Relaxed structures: MgY2Ni

One point defect at a time was put into MgY2Ni: Mg-on-Ni antisite; Mg interstitial. The perfect cell has 32 atoms. Its lattice was held, and the atoms relaxed.

MgY2Ni (P4/mmm), relaxed in PBEsol:
{"group": "P4/mmm", "cell": {"a": 3.418, "c": 7.771}, "sites": [["Mg", "1c", 0.5, 0.5, 0], ["Ni", "1d", 0.5, 0.5, 0.5], ["Y", "2g", 0, 0, 0.2966]]}

MgY2Ni (P4/mmm), relaxed in r2SCAN+rVV10:
{"group": "P4/mmm", "cell": {"a": 3.441, "c": 7.849}, "sites": [["Mg", "1c", 0.5, 0.5, 0], ["Ni", "1d", 0.5, 0.5, 0.5], ["Y", "2g", 0, 0, 0.2964]]}

A neutral Mg-on-Ni antisite in MgY2Ni (P4/mmm), 32-atom cell, relaxed in r2SCAN:
{"group": "I4/mmm", "cell": {"a": 9.763, "c": 15.783}, "sites": [["Mg", "2a", 0, 0, 0], ["Mg", "4d", 0, 0.5, 0.25], ["Mg", "4e", 0, 0, 0.2447], ["Mg", "8f", 0.25, 0.25, 0.25], ["Ni", "2b", 0, 0, 0.5], ["Ni", "4c", 0, 0.5, 0], ["Ni", "8h", 0.2366, 0.2366, 0], ["Y", "16n", 0, 0.2452, 0.3989], ["Y", "16n", 0, 0.2641, 0.1056]]}

A neutral Mg-on-Ni antisite in MgY2Ni (P4/mmm), 32-atom cell, relaxed in PBEsol:
{"group": "I4/mmm", "cell": {"a": 9.666, "c": 15.542}, "sites": [["Mg", "2a", 0, 0, 0], ["Mg", "4d", 0, 0.5, 0.25], ["Mg", "4e", 0, 0, 0.2446], ["Mg", "8f", 0.25, 0.25, 0.25], ["Ni", "2b", 0, 0, 0.5], ["Ni", "4c", 0, 0.5, 0], ["Ni", "8h", 0.236, 0.236, 0], ["Y", "16n", 0, 0.2452, 0.3988], ["Y", "16n", 0, 0.2644, 0.1059]]}

A neutral Mg-on-Ni antisite in MgY2Ni (P4/mmm), 32-atom cell, relaxed in r2SCAN+rVV10:
{"group": "I4/mmm", "cell": {"a": 9.733, "c": 15.698}, "sites": [["Mg", "2a", 0, 0, 0], ["Mg", "4d", 0, 0.5, 0.25], ["Mg", "4e", 0, 0, 0.2447], ["Mg", "8f", 0.25, 0.25, 0.25], ["Ni", "2b", 0, 0, 0.5], ["Ni", "4c", 0, 0.5, 0], ["Ni", "8h", 0.2369, 0.2369, 0], ["Y", "16n", 0, 0.2452, 0.3987], ["Y", "16n", 0, 0.2641, 0.1059]]}

A neutral Mg interstitial in MgY2Ni (P4/mmm), 32-atom cell, relaxed in r2SCAN:
33
Lattice="-6.9032 6.9032 0 -6.9032 -6.9032 0 6.9032 0 7.8914" pbc="T T T"
Mg -12.01 1.722 0.022
Mg -5.106 1.729 0.022
Mg -5.048 -1.726 0.108
Mg -8.525 5.177 0.078
Y -6.94 -3.501 2.219
Y -6.94 0.049 2.219
Y -3.43 -3.606 2.291
Y -10.257 -0.047 2.334
Y 0.192 0.033 2.307
Y -3.43 0.154 2.291
Y -6.711 3.418 2.307
Y -3.354 3.499 2.334
Ni -5.179 -1.726 2.857
Ni -5.09 -5.244 3.939
Ni -8.536 -1.726 3.871
Ni -5.09 1.792 3.939
Ni -1.571 -5.01 3.958
Mg -1.724 -1.726 4.05
Ni 1.691 -1.726 3.97
Ni -1.571 1.558 3.958
Ni -4.771 -1.726 5.028
Y 3.59 -0.079 5.524
Y -6.812 -0.013 5.493
Y -3.313 3.531 5.524
Y 0.091 3.465 5.493
Y 0.227 -3.531 5.633
Y 0.227 0.08 5.633
Y -3.346 -3.71 5.741
Y -3.346 0.259 5.741
Mg -5.065 -1.726 7.77
Mg -1.654 -1.726 7.776
Mg -1.591 -5.289 7.888
Mg -1.591 1.837 7.888

A neutral Mg interstitial in MgY2Ni (P4/mmm), 32-atom cell, relaxed in PBEsol:
33
Lattice="-6.8352 6.8352 0 -6.8352 -6.8352 0 6.8352 0 7.7712" pbc="T T T"
Mg -11.877 1.701 0.042
Mg -5.041 1.717 0.042
Mg -4.982 -1.709 0.104
Mg -8.446 5.126 0.074
Y -6.927 -3.514 2.098
Y -6.927 0.096 2.098
Y -3.445 -3.529 2.336
Y -10.17 -0.041 2.292
Y 0.179 0.014 2.285
Y -3.445 0.112 2.336
Y -6.656 3.404 2.285
Y -3.335 3.459 2.292
Ni -5.338 -1.709 2.844
Ni -8.378 -1.709 3.722
Ni -5.039 -5.211 3.879
Ni -1.543 -4.969 3.902
Ni 1.627 -1.709 3.943
Ni -1.543 1.552 3.902
Ni -5.039 1.793 3.879
Mg -1.699 -1.709 4.07
Ni -4.54 -1.709 4.919
Y -6.691 -0.032 5.336
Y 0.144 3.45 5.336
Y 3.576 -0.104 5.415
Y -3.259 3.522 5.415
Y 0.238 -3.521 5.58
Y 0.238 0.104 5.58
Y -3.28 -3.735 5.699
Y -3.28 0.317 5.699
Mg -5.009 -1.709 7.641
Mg -1.671 -1.709 7.641
Mg 5.244 1.499 7.768
Mg -1.592 1.919 7.768

A neutral Mg interstitial in MgY2Ni (P4/mmm), 32-atom cell, relaxed in r2SCAN+rVV10:
33
Lattice="-6.8822 6.8822 0 -6.8822 -6.8822 0 6.8822 0 7.8489" pbc="T T T"
Mg -11.972 1.717 0.025
Mg -5.09 1.725 0.025
Mg -5.031 -1.721 0.104
Mg -8.5 5.162 0.076
Y -6.929 -3.498 2.191
Y -6.929 0.057 2.191
Y -3.426 -3.587 2.288
Y -10.228 -0.045 2.317
Y 0.189 0.029 2.294
Y -3.426 0.146 2.288
Y -6.693 3.412 2.294
Y -3.346 3.486 2.317
Ni -5.198 -1.721 2.843
Ni -8.494 -1.721 3.839
Ni -5.076 -5.224 3.916
Ni -1.567 -5.005 3.938
Ni -1.567 1.564 3.938
Ni -5.076 1.783 3.916
Mg -1.721 -1.721 4.044
Ni 1.682 -1.721 3.951
Ni -4.723 -1.721 4.997
Y 3.583 -0.083 5.493
Y -6.782 -0.017 5.455
Y -3.3 3.524 5.493
Y 0.1 3.458 5.455
Y 0.229 -3.525 5.609
Y 0.229 0.083 5.609
Y -3.329 -3.709 5.723
Y -3.329 0.268 5.723
Mg -5.049 -1.721 7.73
Mg -1.654 -1.721 7.731
Mg -1.588 -5.29 7.845
Mg -1.588 1.849 7.845
